Relaxed structures: TiNi2Au

In TiNi2Au, every Au atom was replaced by Cu or Ag. Each began in the structure of TiNi2Au, and the atoms and the lattice relaxed within its symmetry.

TiNi2Cu (Fm-3m), held on the lattice of TiNi2Au, spin-polarized, relaxed in PBEsol (VASP):
{"group": "Fm-3m", "cell": {"a": 5.938}, "sites": [["Cu", "4a", 0, 0, 0], ["Ni", "8c", 0.25, 0.25, 0.25], ["Ti", "4b", 0, 0, 0.5]]}
